Magnetic moments of Dy11Fe4Tl4In5 (Cmmm)

The starting structure is that of Gd11Ni4In9 (Cmmm), with Gd replaced by Dy, Ni replaced by Fe, and the In on one of its sites replaced by Tl.

Method
VASP relaxed the atoms and the lattice in PBE, with PBE PAW potentials (Fe_pv, In_d, Dy_3, Tl_d), a 520 eV cutoff, Gaussian smearing of 0.1 eV and 2×2×7 k-points along the computed cell's own vectors. The spins are collinear and spin–orbit coupling is left out, so no moment has an orbital part. An atom's moment is the part within a sphere round it, so the atoms' moments needn't add up to the cell's. In a test, such moments on V to Ni lay typically 0.2 to 0.4 μB from measured ordered moments. In a test, a search of spin orders like the one below ended with antiparallel spins for three in four known antiferromagnets, and with parallel ones for seven in eight ferromagnets.

Computing times, on virtual CPUs of a shared server
Method | k-points | Work | Runs | Total CPU time
PBE (VASP) | 2×2×7 | 1 cell of 24 atoms, relaxed | 6 | 11 h
A total includes any relaxation, mostly from another method's geometry, and further runs for band edges, spin states, other properties or references, whose cells and meshes can differ.

The 4f electrons of Dy are frozen in the core, as in Dy³⁺, so no computed moment includes theirs. By Hund's rules the free ion has 10 μB, from spin and orbit together, and a crystal's field can lower that. The PBE formation energy is against the pure elements, each relaxed by the same method, and has no fitted corrections. In a test on known compounds, such values lay typically 0.05 eV per atom from measured enthalpies, and over 0.18 in one case of ten. It doesn't show whether the crystal is stable against other compounds.

Results
Net spin moment of the 24-atom cell, without the 4f electrons of Dy: PBE gives 4.82 μB
Formation energy: PBE gives −0.291 eV/atom
Volume: PBE gives 24.17 Å³ per atom

In PBE the state given has parallel spins, and no gap or one of under 0.1 eV. Its spins started with sizes of 3 μB on Fe. The crystal was first relaxed from a start with parallel spins, and two other patterns of signs were then tried at that geometry. The first state is the one given. The nearest other had antiparallel spins that cancel, and lay 35 meV per atom of Fe above it. An order that wasn't tried may lie lower. The relaxation kept the symmetry of the atoms and their starting spins. Any distortions of under 0.02 Å were then averaged out.

Structure
The crystal is orthorhombic, Cmmm (No. 65), with a = 14.425 Å, b = 21.519 Å, c = 3.738 Å. These and the sites are of the conventional cell, and the computed one has 24 atoms.

Element | Site | Position | Spin moment in PBE, without the 4f electrons of Dy (μB)
Fe | 8q | 0.3561, 0.0983, 1/2 | 1.79
In | 8q | 0.1063, 0.2643, 1/2 | −0.01
In | 2c | 0, 1/2, 1/2 | −0.01
Dy | 8p | 0.2517, 0.1672, 0 | −0.21
Dy | 4i | 0, 0.1646, 0 | −0.07
Dy | 4i | 0, 0.3731, 0 | −0.20
Dy | 4g | 0.3097, 0, 0 | −0.20
Dy | 2a | 0, 0, 0 | −0.04
Tl | 8q | 0.1460, 0.0740, 1/2 | −0.01